Relaxed structures: W3Se2Te4

In W3Se2Te4, one Se atom in 8 was replaced by Br, Sb or I. All runs used one cell of 36 atoms, in which the atoms and the lattice relaxed.

Br substituting for Se in W3Se2Te4 (P-6m2), 1 in 8, spin-polarized, relaxed in r2SCAN+rVV10:
{"group": "P3m1", "cell": {"a": 6.931, "c": 21.508}, "sites": [["Br", "1a", 0, 0, 0.0769], ["Se", "1a", 0, 0, 0.928], ["Se", "3d", 0.0012, 0.5006, 0.0743], ["Se", "3d", 0.5004, 0.0008, 0.9241], ["Te", "1b", "1/3", "2/3", 0.2315], ["Te", "1b", "1/3", "2/3", 0.4018], ["Te", "1b", "1/3", "2/3", 0.5986], ["Te", "1b", "1/3", "2/3", 0.7685], ["Te", "3d", 0.3332, 0.1666, 0.7686], ["Te", "3d", 0.3333, 0.1667, 0.5985], ["Te", "3d", 0.3334, 0.1667, 0.4017], ["Te", "3d", 0.3334, 0.1667, 0.2317], ["W", "1a", 0, 0, 0.3167], ["W", "1a", 0, 0, 0.6835], ["W", "1b", "1/3", "2/3", 0.9992], ["W", "3d", 0.0004, 0.5002, 0.3166], ["W", "3d", 0.3459, 0.1729, 0.9993], ["W", "3d", 0.5001, 0.0002, 0.6836]]}

Br substituting for Se in W3Se2Te4 (P-6m2), 1 in 8, spin-polarized, relaxed in rVV10:
{"group": "P3m1", "cell": {"a": 7.042, "c": 21.479}, "sites": [["Br", "1a", 0, 0, 0.0786], ["Se", "1a", 0, 0, 0.9267], ["Se", "3d", 0.0013, 0.5006, 0.0759], ["Se", "3d", 0.5004, 0.0007, 0.9225], ["Te", "1b", "1/3", "2/3", 0.2311], ["Te", "1b", "1/3", "2/3", 0.4047], ["Te", "1b", "1/3", "2/3", 0.5957], ["Te", "1b", "1/3", "2/3", 0.7688], ["Te", "3d", 0.3332, 0.1666, 0.769], ["Te", "3d", 0.3333, 0.1667, 0.5956], ["Te", "3d", 0.3334, 0.1667, 0.4046], ["Te", "3d", 0.3335, 0.1668, 0.2314], ["W", "1a", 0, 0, 0.318], ["W", "1a", 0, 0, 0.6823], ["W", "1b", "1/3", "2/3", 0.9992], ["W", "3d", 0.0006, 0.5003, 0.3179], ["W", "3d", 0.3467, 0.1734, 0.9992], ["W", "3d", 0.5001, 0.0002, 0.6823]]}

Sb substituting for Se in W3Se2Te4 (P-6m2), 1 in 8, relaxed in r2SCAN+rVV10:
{"group": "P3m1", "cell": {"a": 6.942, "c": 21.376}, "sites": [["Sb", "1a", 0, 0, 0.085], ["Se", "1a", 0, 0, 0.9272], ["Se", "3d", 0.0037, 0.5018, 0.9245], ["Se", "3d", 0.5004, 0.0007, 0.0747], ["Te", "1b", "1/3", "2/3", 0.2297], ["Te", "1b", "1/3", "2/3", 0.4006], ["Te", "1b", "1/3", "2/3", 0.5987], ["Te", "1b", "1/3", "2/3", 0.7694], ["Te", "3d", 0.3331, 0.1665, 0.4006], ["Te", "3d", 0.3333, 0.1666, 0.2298], ["Te", "3d", 0.3333, 0.1666, 0.7696], ["Te", "3d", 0.3333, 0.1666, 0.5986], ["W", "1a", 0, 0, 0.3149], ["W", "1a", 0, 0, 0.6841], ["W", "1b", "1/3", "2/3", 0.0006], ["W", "3d", 0, 0.5, 0.3151], ["W", "3d", 0.3398, 0.1699, 0.9997], ["W", "3d", 0.5001, 0.0002, 0.6841]]}

Sb substituting for Se in W3Se2Te4 (P-6m2), 1 in 8, relaxed in rVV10:
{"group": "P3m1", "cell": {"a": 7.056, "c": 21.38}, "sites": [["Sb", "1a", 0, 0, 0.0856], ["Se", "1a", 0, 0, 0.9251], ["Se", "3d", 0.0037, 0.5019, 0.9223], ["Se", "3d", 0.5004, 0.0007, 0.0753], ["Te", "1b", "1/3", "2/3", 0.2303], ["Te", "1b", "1/3", "2/3", 0.4042], ["Te", "1b", "1/3", "2/3", 0.5959], ["Te", "1b", "1/3", "2/3", 0.7695], ["Te", "3d", 0.3331, 0.1666, 0.4042], ["Te", "3d", 0.3332, 0.1666, 0.7697], ["Te", "3d", 0.3333, 0.1666, 0.5958], ["Te", "3d", 0.3333, 0.1667, 0.2305], ["W", "1a", 0, 0, 0.317], ["W", "1a", 0, 0, 0.6828], ["W", "1b", "1/3", "2/3", 0.9998], ["W", "3d", 0.0001, 0.5, 0.3172], ["W", "3d", 0.34, 0.17, 0.9989], ["W", "3d", 0.5001, 0.0002, 0.6828]]}

I substituting for Se in W3Se2Te4 (P-6m2), 1 in 8, spin-polarized, relaxed in r2SCAN+rVV10:
{"group": "P3m1", "cell": {"a": 6.945, "c": 21.608}, "sites": [["I", "1a", 0, 0, 0.082], ["Se", "1a", 0, 0, 0.9274], ["Se", "3d", 0.001, 0.5005, 0.9221], ["Se", "3d", 0.0015, 0.5007, 0.0722], ["Te", "1b", "1/3", "2/3", 0.2333], ["Te", "1b", "1/3", "2/3", 0.4031], ["Te", "1b", "1/3", "2/3", 0.5989], ["Te", "1b", "1/3", "2/3", 0.7677], ["Te", "3d", 0.3332, 0.1666, 0.7679], ["Te", "3d", 0.3332, 0.1666, 0.4026], ["Te", "3d", 0.3333, 0.1667, 0.5988], ["Te", "3d", 0.3344, 0.1672, 0.2339], ["W", "1a", 0, 0, 0.3181], ["W", "1a", 0, 0, 0.6833], ["W", "1b", "1/3", "2/3", 0.9974], ["W", "3d", 0.0012, 0.5006, 0.3183], ["W", "3d", 0.3504, 0.1752, 0.9972], ["W", "3d", 0.5001, 0.0003, 0.6833]]}

I substituting for Se in W3Se2Te4 (P-6m2), 1 in 8, spin-polarized, relaxed in rVV10:
{"group": "P3m1", "cell": {"a": 7.056, "c": 21.571}, "sites": [["I", "1a", 0, 0, 0.0836], ["Se", "1a", 0, 0, 0.926], ["Se", "3d", 0.0012, 0.5006, 0.9203], ["Se", "3d", 0.0015, 0.5007, 0.0738], ["Te", "1b", "1/3", "2/3", 0.2328], ["Te", "1b", "1/3", "2/3", 0.4063], ["Te", "1b", "1/3", "2/3", 0.5959], ["Te", "1b", "1/3", "2/3", 0.768], ["Te", "3d", 0.3331, 0.1666, 0.7682], ["Te", "3d", 0.3332, 0.1666, 0.4057], ["Te", "3d", "1/3", "1/6", 0.5958], ["Te", "3d", 0.3347, 0.1673, 0.2337], ["W", "1a", 0, 0, 0.3194], ["W", "1a", 0, 0, 0.682], ["W", "1b", "1/3", "2/3", 0.9974], ["W", "3d", 0.0017, 0.5009, 0.3197], ["W", "3d", 0.3513, 0.1757, 0.997], ["W", "3d", 0.5002, 0.0003, 0.682]]}
